Computed properties of NiSbS4 (P2/m)

NiSbS4 was modelled from NiSbTe4 (P2/m; itself made from NiTe2 by substitution) by replacing Te by S.

VASP relaxed the cell in PBEsol, with PBE PAW potentials (S, Ni, Sb), a 450 eV cutoff, Gaussian smearing of 0.1 eV. A copy was also relaxed with the machine-learned potential PET-OMat-S.

Computing times, on virtual CPUs of a shared server
Method | k-points | One run
PBEsol (VASP) | 8×10×6 | 2.6 min on 2 CPUs
revTPSS (VASP) | 8×10×6 | 8.1 min on 4 CPUs
PET-OMat-S | n/a | under 1 s on 1 CPU
One run is the wall time to compute the 6-atom cell from scratch, at fixed geometry with those k-points, plus any analysis of its bands, orbitals and charges, which differs between methods.

The cell's proportions changed by 23% as it relaxed. The density of states is a broadened average over interpolated bands, and can be 20% or more from the value at the Fermi level itself. The properties listed below are for a state with no moment on Ni. The formation energy's elemental references include the S8 molecule.

The crystal is monoclinic (P2/m). Its primitive cell in fractional coordinates:
a, b, c = 5.279, 3.509, 6.003 Å; α, β, γ = 90°, 89.97°, 90°
Ni 0 0 0
Sb 0 0.5 0.5
S 0.2366 0.5 0.1351
S 0.7266 0 0.3037
S 0.2734 0 0.6963
S 0.7634 0.5 0.8649

Property | PBEsol | PET-OMat-S
Formation energy (eV/atom) | −0.202 | −0.134
Volume per atom (Å³) | 18.53 | 21.34
Density of states at E_F (states/eV per atom) | 0.49 | n/a

It has no band gap in PBEsol, and the states at the Fermi level are mainly S p and Ni d.

At 0 K, PET-OMat-S finds almost no stiffness against one strain.